Crystal record: ScMo5 (P4/mmm)

The starting structure is a calculated one from the Alexandria database (agm003198220).

r2SCAN: meta-GGA DFT (our DFT code), gave the structure
HSE06: hybrid DFT (our DFT code), relaxed for itself

Computing times, on virtual CPUs of a shared AMD EPYC server
Method | k-points | One run
r2SCAN (our DFT code) | 11×11×4 | 41 s on 1 CPU
r2SCAN-L (VASP) | 11×11×4 | not given
TPSS (VASP) | 11×11×4 | not given
HSE06 (our DFT code) | 9×9×3 | 56 s on 2 CPUs
HISS+SOC (our DFT code) | 9×9×3 | 2.2 min on 12 CPUs
PBEsol+DMFT (w2dynamics) | 14×14×4 | not given
One run is the wall time to compute the 6-atom cell from scratch, at fixed geometry with those k-points, plus any analysis of its bands, orbitals and charges, which differs between methods. DMFT's k-points and times are for primitive cells, which can have fewer atoms, and one run covers its bands and all the iterations of its loop.

The plasma energy is the unscreened one, from the bands' slopes on the Fermi surface, which was sampled on a fine grid of its own, and not on the k-mesh. It is not the plasmon's energy, which is shifted by transitions between bands. Among metals that have been measured, Drude fits to optical data mostly come within 10% of such values for simple and noble metals. They are up to about 40% lower for transition metals and their compounds, and lower still for strongly correlated ones. The mean over directions is a root mean square, and can be far from the value in any one direction: here the values in the basal plane and along c differ by a factor of up to 1.7. The resistivity is only the part that phonons cause in a perfect, ordered crystal, by the Boltzmann equation with harmonic phonons and no thermal expansion. In tests, half of 74 compounds measured 1.1 to 2 times r2SCAN's value, or 1.2 to 2.1 times PBEsol's, in part from their defects. A quarter measured more, carbides often several times as much, and a few about a third less than was computed. The mean over directions is the inverse of the mean conductivity, and is near a polycrystal's value. HSE06 tends to make a metal's bands too wide and its moments too large, so a GGA is often nearer to measurement.

Property | Method and value
Formation energy (eV/atom) | r2SCAN gives 0.055, HSE06 gives 0.090
Volume per atom (Å³) | r2SCAN gives 16.43, HSE06 gives 16.28
Resistivity from phonons at 300 K (mean over directions), in μΩ cm | r2SCAN gives 14.2
Drude plasma energy (mean over directions), in eV | r2SCAN gives 5.41

It has no band gap in r2SCAN, and the states at the Fermi level are mainly Mo d. It has none in HSE06 or HISS+SOC either. Dynamical mean-field theory (PBEsol+DMFT in w2dynamics; U = 3.2 eV and J = 0.53 eV on Mo d) describes the paramagnet at 600 K. Such results depend on U and J. The paramagnet is a Fermi liquid. It has a mass enhancement of 1.1 and no large unscreened d moment.

At 0 K, r2SCAN finds no imaginary vibration in a supercell of 192 atoms. In r2SCAN it is unstable against its elements.

The crystal is tetragonal (P4/mmm). Its primitive cell in fractional coordinates:
a, b, c = 3.163, 3.163, 9.854 Å; α, β, γ = 90°, 90°, 90°
Sc 0 0 0
Mo 0.5 0.5 0.5
Mo 0 0 0.3381
Mo 0 0 0.6619
Mo 0.5 0.5 0.1884
Mo 0.5 0.5 0.8116